Relaxed structures: Sr2Pd4Zn5

One point defect at a time was put into Sr2Pd4Zn5: Zn vacancy (site 2 of 3); Zn vacancy (site 3 of 3); Pd vacancy. The perfect cell has 33 atoms. Its lattice was held, and the atoms relaxed.

A neutral Zn vacancy (site 2 of 3) in Sr2Pd4Zn5 (Fmmm), 33-atom cell, relaxed in r2SCAN:
{"group": "C2/m", "cell": {"a": 9.794, "b": 15.835, "c": 9.634, "beta": 120.55}, "sites": [["Pd", "8j", 0.0049, 0.1273, 0.3298], ["Pd", "8j", 0.1657, 0.3758, 0.002], ["Pd", "8j", 0.171, 0.3749, 0.6659], ["Sr", "4g", 0, 0.1448, 0], ["Sr", "8j", 0.1698, 0.357, 0.3343], ["Zn", "2b", 0, 0.5, 0], ["Zn", "2d", 0, 0.5, 0.5], ["Zn", "4h", 0, 0.2498, 0.5], ["Zn", "4i", 0.1595, 0, 0.8241], ["Zn", "4i", 0.1631, 0, 0.3347], ["Zn", "4i", 0.1655, 0.5, 0.8325], ["Zn", "8j", 0.1652, 0.2507, 0.8334]]}

A neutral Zn vacancy (site 2 of 3) in Sr2Pd4Zn5 (Fmmm), 33-atom cell, relaxed in PBEsol:
{"group": "C2/m", "cell": {"a": 9.63, "b": 15.849, "c": 9.529, "beta": 120.35}, "sites": [["Pd", "8j", 0.0044, 0.1272, 0.3312], ["Pd", "8j", 0.1653, 0.3752, 0.0019], ["Pd", "8j", 0.1714, 0.3747, 0.6661], ["Sr", "4g", 0, 0.1437, 0], ["Sr", "8j", 0.1696, 0.3578, 0.3343], ["Zn", "2b", 0, 0.5, 0], ["Zn", "2d", 0, 0.5, 0.5], ["Zn", "4h", 0, 0.2501, 0.5], ["Zn", "4i", 0.1606, 0, 0.8238], ["Zn", "4i", 0.1629, 0, 0.3358], ["Zn", "4i", 0.1661, 0.5, 0.833], ["Zn", "8j", 0.1651, 0.2506, 0.8331]]}

A neutral Zn vacancy (site 3 of 3) in Sr2Pd4Zn5 (Fmmm), 33-atom cell, relaxed in r2SCAN:
{"group": "F222", "cell": {"a": 9.794, "b": 15.835, "c": 16.593}, "sites": [["Pd", "16k", 0.1602, 0.126, 0.5016], ["Pd", "16k", 0.1621, 0.1255, 0.163], ["Pd", "16k", 0.1641, 0.1246, 0.8325], ["Sr", "8f", 0, 0.1445, 0], ["Sr", "16k", 0.0084, 0.1503, 0.3303], ["Zn", "4b", 0, 0, 0.5], ["Zn", "4d", 0.25, 0.25, 0.75], ["Zn", "8g", 0, 0, 0.1668], ["Zn", "8h", 0.25, 0.25, 0.0816], ["Zn", "8h", 0.25, 0.25, 0.5852], ["Zn", "8i", 0.25, 0.0024, 0.25], ["Zn", "16k", 0.248, 0.0005, 0.4166]]}

A neutral Zn vacancy (site 3 of 3) in Sr2Pd4Zn5 (Fmmm), 33-atom cell, relaxed in PBEsol:
{"group": "F222", "cell": {"a": 9.63, "b": 15.849, "c": 16.446}, "sites": [["Pd", "16k", 0.1605, 0.1261, 0.5015], ["Pd", "16k", 0.1621, 0.1264, 0.1641], ["Pd", "16k", 0.1644, 0.1249, 0.8326], ["Sr", "8f", 0, 0.1436, 0], ["Sr", "16k", 0.0079, 0.15, 0.3304], ["Zn", "4b", 0, 0, 0.5], ["Zn", "4d", 0.25, 0.25, 0.75], ["Zn", "8g", 0, 0, 0.1669], ["Zn", "8h", 0.25, 0.25, 0.0819], ["Zn", "8h", 0.25, 0.25, 0.5849], ["Zn", "8i", 0.25, 0.0023, 0.25], ["Zn", "16k", 0.2484, 0.0008, 0.4164]]}

A neutral Pd vacancy in Sr2Pd4Zn5 (Fmmm), 33-atom cell, relaxed in r2SCAN:
32
Lattice="0 4.8972 -7.9174 0 -4.8972 -7.9174 -8.2967 -4.8972 0" pbc="T T T"
Zn 0 -0.015 -15.801
Zn -6.912 -2.382 -11.902
Zn -4.133 -2.447 -11.88
Zn -1.359 -2.448 -11.853
Sr -2.764 -4.891 -10.2
Sr -5.533 0.006 -10.2
Sr 0 0 -10.113
Pd -5.526 -6.479 -9.903
Pd -5.536 -3.332 -9.942
Pd -2.771 -1.582 -9.903
Pd -2.761 1.565 -9.942
Pd 0 3.289 -9.942
Pd 0 -3.308 -9.844
Zn -6.896 -2.449 -7.957
Zn -1.401 2.448 -7.957
Zn -6.932 -7.361 -7.874
Zn -5.512 -4.891 -7.91
Zn -4.159 -2.456 -7.936
Zn -1.365 -2.464 -7.874
Zn -2.785 0.006 -7.91
Zn -4.137 2.441 -7.936
Pd 0 3.19 -5.969
Pd -5.508 -6.498 -5.942
Pd -5.541 -3.282 -5.933
Pd -2.789 -1.601 -5.942
Pd -2.756 1.615 -5.933
Sr -2.711 -4.874 -5.619
Sr -5.586 0.023 -5.619
Sr 0 -0.012 -5.643
Zn -4.164 -2.447 -3.963
Zn -1.384 -2.382 -3.985
Zn -6.938 -2.448 -3.935

A neutral Pd vacancy in Sr2Pd4Zn5 (Fmmm), 33-atom cell, relaxed in PBEsol:
32
Lattice="0 4.8149 -7.9244 0 -4.8149 -7.9244 -8.2232 -4.8149 0" pbc="T T T"
Zn 0 -0.008 -15.8
Zn -4.093 -2.407 -11.889
Zn -1.346 -2.419 -11.862
Zn -6.86 -2.341 -11.923
Sr -2.741 -4.814 -10.194
Sr -5.482 0.001 -10.194
Sr 0 0.001 -10.115
Pd -5.491 -3.272 -9.959
Pd -2.733 1.543 -9.959
Pd 0 3.246 -9.953
Pd -5.485 -6.378 -9.915
Pd 0 -3.251 -9.85
Pd -2.739 -1.563 -9.915
Zn -6.836 -2.406 -7.967
Zn -1.387 2.409 -7.967
Zn -6.868 -7.235 -7.87
Zn -5.466 -4.807 -7.925
Zn -4.122 -2.414 -7.944
Zn -1.355 -2.42 -7.87
Zn -2.758 0.008 -7.925
Zn -4.101 2.401 -7.944
Pd 0 3.12 -5.968
Pd -5.444 -6.373 -5.939
Pd -5.492 -3.23 -5.936
Pd -2.779 -1.558 -5.939
Pd -2.731 1.585 -5.936
Sr 0 -0.016 -5.673
Sr -2.683 -4.792 -5.632
Sr -5.541 0.023 -5.632
Zn -4.131 -2.407 -3.965
Zn -1.363 -2.341 -3.998
Zn -6.877 -2.419 -3.937
